Relaxed structures: Sc6NiRu2Ir3

A uniaxial stress strained Sc6NiRu2Ir3 along [010]. Positive strain is tensile. Indices refer to the conventional cell of the ordered crystal (C2/m). On the tetragonal axes of the simpler crystal in which Ni and Ru aren't told apart, [010] is of the type <110>. The atoms and the rest of the lattice relaxed, so that the only stress is the imposed one.

Sc6NiRu2Ir3 (C2/m), relaxed in PBEsol (our DFT code):
{"group": "C2/m", "cell": {"a": 8.95, "b": 6.367, "c": 7.08, "beta": 108.63}, "sites": [["Ir", "2b", 0, 0.5, 0], ["Ir", "4i", 0.1667, 0, 0.6677], ["Ni", "2a", 0, 0, 0], ["Ru", "4i", 0.1683, 0.5, 0.6689], ["Sc", "4e", 0.25, 0.25, 0], ["Sc", "8j", 0.0835, 0.2509, 0.3346]]}

Sc6NiRu2Ir3 (C2/m), relaxed in mBEEF (VASP):
{"group": "C2/m", "cell": {"a": 9.018, "b": 6.418, "c": 7.131, "beta": 108.61}, "sites": [["Ir", "2b", 0, 0.5, 0], ["Ir", "4i", 0.1665, 0, 0.6675], ["Ni", "2a", 0, 0, 0], ["Ru", "4i", 0.1679, 0.5, 0.669], ["Sc", "4e", 0.25, 0.25, 0], ["Sc", "8j", 0.0838, 0.2509, 0.3343]]}

Sc6NiRu2Ir3 (C2/m), relaxed in r2SCAN+SOC (our DFT code):
{"group": "C2/m", "cell": {"a": 9.017, "b": 6.42, "c": 7.133, "beta": 108.64}, "sites": [["Ir", "2b", 0, 0.5, 0], ["Ir", "4i", 0.1666, 0, 0.6678], ["Ni", "2a", 0, 0, 0], ["Ru", "4i", 0.1685, 0.5, 0.6691], ["Sc", "4e", 0.25, 0.25, 0], ["Sc", "8j", 0.0835, 0.2511, 0.3347]]}

Sc6NiRu2Ir3 (C2/m), relaxed in vdW-DF2 (SIESTA):
{"group": "C2/m", "cell": {"a": 9.247, "b": 6.572, "c": 7.312, "beta": 108.55}, "sites": [["Ir", "2b", 0, 0.5, 0], ["Ir", "4i", 0.1663, 0, 0.6683], ["Ni", "2a", 0, 0, 0], ["Ru", "4i", 0.1686, 0.5, 0.6691], ["Sc", "4e", 0.25, 0.25, 0], ["Sc", "8j", 0.0835, 0.2509, 0.3344]]}

Sc6NiRu2Ir3 (C2/m), +1% uniaxial strain along [010], relaxed in r2SCAN (our DFT code):
{"group": "C2/m", "cell": {"a": 8.993, "b": 6.482, "c": 7.114, "beta": 108.6}, "sites": [["Ir", "2b", 0, 0.5, 0], ["Ir", "4i", 0.1664, 0, 0.6679], ["Ni", "2a", 0, 0, 0], ["Ru", "4i", 0.1687, 0.5, 0.6692], ["Sc", "4e", 0.25, 0.25, 0], ["Sc", "8j", 0.0835, 0.2513, 0.3348]]}

Sc6NiRu2Ir3 (C2/m), +1% uniaxial strain along [010], relaxed in PBEsol (our DFT code):
{"group": "C2/m", "cell": {"a": 8.924, "b": 6.431, "c": 7.06, "beta": 108.62}, "sites": [["Ir", "2b", 0, 0.5, 0], ["Ir", "4i", 0.1665, 0, 0.6678], ["Ni", "2a", 0, 0, 0], ["Ru", "4i", 0.1684, 0.5, 0.669], ["Sc", "4e", 0.25, 0.25, 0], ["Sc", "8j", 0.0835, 0.2511, 0.3346]]}

Sc6NiRu2Ir3 (C2/m), +1% uniaxial strain along [010], relaxed in HSE06 (our DFT code):
{"group": "C2/m", "cell": {"a": 8.977, "b": 6.483, "c": 7.105, "beta": 108.64}, "sites": [["Ir", "2b", 0, 0.5, 0], ["Ir", "4i", 0.1665, 0, 0.6679], ["Ni", "2a", 0, 0, 0], ["Ru", "4i", 0.1686, 0.5, 0.6694], ["Sc", "4e", 0.25, 0.25, 0], ["Sc", "8j", 0.0836, 0.2518, 0.3355]]}

Sc6NiRu2Ir3 (C2/m), +2% uniaxial strain along [010], relaxed in r2SCAN (our DFT code):
{"group": "C2/m", "cell": {"a": 8.968, "b": 6.547, "c": 7.095, "beta": 108.6}, "sites": [["Ir", "2b", 0, 0.5, 0], ["Ir", "4i", 0.1662, 0, 0.668], ["Ni", "2a", 0, 0, 0], ["Ru", "4i", 0.1688, 0.5, 0.6693], ["Sc", "4e", 0.25, 0.25, 0], ["Sc", "8j", 0.0836, 0.2515, 0.3349]]}

Sc6NiRu2Ir3 (C2/m), +2% uniaxial strain along [010], relaxed in PBEsol (our DFT code):
{"group": "C2/m", "cell": {"a": 8.899, "b": 6.494, "c": 7.04, "beta": 108.62}, "sites": [["Ir", "2b", 0, 0.5, 0], ["Ir", "4i", 0.1664, 0, 0.6678], ["Ni", "2a", 0, 0, 0], ["Ru", "4i", 0.1686, 0.5, 0.6691], ["Sc", "4e", 0.25, 0.25, 0], ["Sc", "8j", 0.0835, 0.2513, 0.3346]]}

Sc6NiRu2Ir3 (C2/m), +2% uniaxial strain along [010], relaxed in HSE06 (our DFT code):
{"group": "C2/m", "cell": {"a": 8.955, "b": 6.547, "c": 7.087, "beta": 108.63}, "sites": [["Ir", "2b", 0, 0.5, 0], ["Ir", "4i", 0.1664, 0, 0.6679], ["Ni", "2a", 0, 0, 0], ["Ru", "4i", 0.1688, 0.5, 0.6695], ["Sc", "4e", 0.25, 0.25, 0], ["Sc", "8j", 0.0837, 0.252, 0.3355]]}

Sc6NiRu2Ir3 (C2/m), +3% uniaxial strain along [010], relaxed in r2SCAN (our DFT code):
{"group": "C2/m", "cell": {"a": 8.945, "b": 6.611, "c": 7.076, "beta": 108.6}, "sites": [["Ir", "2b", 0, 0.5, 0], ["Ir", "4i", 0.1661, 0, 0.6681], ["Ni", "2a", 0, 0, 0], ["Ru", "4i", 0.169, 0.5, 0.6694], ["Sc", "4e", 0.25, 0.25, 0], ["Sc", "8j", 0.0836, 0.2517, 0.3348]]}

Sc6NiRu2Ir3 (C2/m), +3% uniaxial strain along [010], relaxed in PBEsol (our DFT code):
{"group": "C2/m", "cell": {"a": 8.875, "b": 6.558, "c": 7.019, "beta": 108.62}, "sites": [["Ir", "2b", 0, 0.5, 0], ["Ir", "4i", 0.1662, 0, 0.6679], ["Ni", "2a", 0, 0, 0], ["Ru", "4i", 0.1688, 0.5, 0.6691], ["Sc", "4e", 0.25, 0.25, 0], ["Sc", "8j", 0.0835, 0.2515, 0.3346]]}

Sc6NiRu2Ir3 (C2/m), +3% uniaxial strain along [010], relaxed in mBEEF (VASP):
{"group": "C2/m", "cell": {"a": 8.945, "b": 6.61, "c": 7.076, "beta": 108.62}, "sites": [["Ir", "2b", 0, 0.5, 0], ["Ir", "4i", 0.1666, 0, 0.6677], ["Ni", "2a", 0, 0, 0], ["Ru", "4i", 0.1687, 0.5, 0.6693], ["Sc", "4e", 0.25, 0.25, 0], ["Sc", "8j", 0.0832, 0.2511, 0.3345]]}

Sc6NiRu2Ir3 (C2/m), +3% uniaxial strain along [010], relaxed in r2SCAN+SOC (our DFT code):
{"group": "C2/m", "cell": {"a": 8.945, "b": 6.612, "c": 7.075, "beta": 108.63}, "sites": [["Ir", "2b", 0, 0.5, 0], ["Ir", "4i", 0.1661, 0, 0.668], ["Ni", "2a", 0, 0, 0], ["Ru", "4i", 0.169, 0.5, 0.6694], ["Sc", "4e", 0.25, 0.25, 0], ["Sc", "8j", 0.0835, 0.2517, 0.3348]]}

Sc6NiRu2Ir3 (C2/m), +3% uniaxial strain along [010], relaxed in HSE06 (our DFT code):
{"group": "C2/m", "cell": {"a": 8.935, "b": 6.612, "c": 7.069, "beta": 108.64}, "sites": [["Ir", "2b", 0, 0.5, 0], ["Ir", "4i", 0.1662, 0, 0.668], ["Ni", "2a", 0, 0, 0], ["Ru", "4i", 0.1689, 0.5, 0.6696], ["Sc", "4e", 0.25, 0.25, 0], ["Sc", "8j", 0.0837, 0.2522, 0.3356]]}

Sc6NiRu2Ir3 (C2/m), +3% uniaxial strain along [010], relaxed in vdW-DF2 (SIESTA):
{"group": "C2/m", "cell": {"a": 9.171, "b": 6.77, "c": 7.251, "beta": 108.54}, "sites": [["Ir", "2b", 0, 0.5, 0], ["Ir", "4i", 0.1658, 0, 0.6686], ["Ni", "2a", 0, 0, 0], ["Ru", "4i", 0.1691, 0.5, 0.6694], ["Sc", "4e", 0.25, 0.25, 0], ["Sc", "8j", 0.0835, 0.2514, 0.3343]]}

Sc6NiRu2Ir3 (C2/m), +3% uniaxial strain along [010], other dimensions held, relaxed in r2SCAN (our DFT code):
{"group": "C2/m", "cell": {"a": 9.019, "b": 6.611, "c": 7.133, "beta": 108.61}, "sites": [["Ir", "2b", 0, 0.5, 0], ["Ir", "4i", 0.1662, 0, 0.668], ["Ni", "2a", 0, 0, 0], ["Ru", "4i", 0.1689, 0.5, 0.6694], ["Sc", "4e", 0.25, 0.25, 0], ["Sc", "8j", 0.0836, 0.2518, 0.3351]]}

Sc6NiRu2Ir3 (C2/m), +3% uniaxial strain along [010], other dimensions held, relaxed in PBEsol (our DFT code):
{"group": "C2/m", "cell": {"a": 8.95, "b": 6.558, "c": 7.079, "beta": 108.63}, "sites": [["Ir", "2b", 0, 0.5, 0], ["Ir", "4i", 0.1663, 0, 0.6678], ["Ni", "2a", 0, 0, 0], ["Ru", "4i", 0.1686, 0.5, 0.6691], ["Sc", "4e", 0.25, 0.25, 0], ["Sc", "8j", 0.0836, 0.2516, 0.3349]]}

Sc6NiRu2Ir3 (C2/m), +3% uniaxial strain along [010], other dimensions held, relaxed in HSE06 (our DFT code):
{"group": "C2/m", "cell": {"a": 9.0, "b": 6.612, "c": 7.122, "beta": 108.64}, "sites": [["Ir", "2b", 0, 0.5, 0], ["Ir", "4i", 0.1664, 0, 0.6679], ["Ni", "2a", 0, 0, 0], ["Ru", "4i", 0.1688, 0.5, 0.6696], ["Sc", "4e", 0.25, 0.25, 0], ["Sc", "8j", 0.0837, 0.2523, 0.3358]]}
